Ge2BiAsSe2 (P21/m)

This crystal was built from GeSbSe (C2/m) by replacing Sb by Bi, then making a 2 + 2 superlattice of Bi and As (100) planes (on the ordered crystal's own axes).

Method
We optimised the atoms and lattice with plane-wave r2SCAN+D3(BJ) in VASP, keeping the symmetry. We then ran TM (VASP) and LDA (GPAW) on the result. For comparison we relaxed it with rev-vdW-DF2 (VASP).

Computing times, on virtual CPUs of a shared Intel Xeon server
Method | k-points | One run
r2SCAN+D3(BJ) (VASP) | 8×5×3 | not given
r2SCAN+D3(BJ) (GPAW) | 8×5×3 | 4.4 min on 8 CPUs
rev-vdW-DF2 (VASP) | 8×5×3 | not given
LDA (GPAW) | 8×5×3 | 2.3 min on 4 CPUs
TM (VASP) | 8×5×3 | not given
HSE06+D3(BJ) (VASP) | 8×6×4 | not given
One run is the wall time to compute the 12-atom cell from scratch, at fixed geometry with those k-points, plus any analysis of its bands, orbitals and charges, which differs between methods. HSE06+D3(BJ) (VASP) takes its exact exchange from every second k-point along each axis.

Spin-orbit coupling is left out of the properties listed below, though the crystal holds Bi. TM is Tao and Mo's meta-GGA, which comes from an expansion of the density matrix. TM typically makes a semiconductor's gap 1.0 eV too narrow. The density of states is a broadened average over interpolated bands, and can be 20% or more from the value at the Fermi level itself.

Structure
The crystal is monoclinic, P21/m (No. 11), with a = 6.977 Å, b = 4.039 Å, c = 11.584 Å, β = 92.0°. Its sites are Ge 2e (0.714, 1/4, 0.1891), 2e (0.306, 1/4, 0.2992); Se 2e (0.398, 1/4, 0.1032), 2e (0.620, 1/4, 0.3882); As 2e (0.087, 1/4, 0.8590); Bi 2e (0.071, 3/4, 0.3629).

Properties
Property | Method and value
Band gap (eV) | r2SCAN+D3(BJ) gives 0.07, rev-vdW-DF2 gives 0.00, TM gives 0.00, LDA gives 0.00
Formation energy (eV/atom) | r2SCAN+D3(BJ) gives −0.088, rev-vdW-DF2 gives −0.050
Volume per atom (Å³) | r2SCAN+D3(BJ) gives 27.19, rev-vdW-DF2 gives 26.98
Density of states within 0.4 eV of E_F (states/eV per atom) | rev-vdW-DF2 gives 0.18, TM gives 0.11, LDA gives 0.15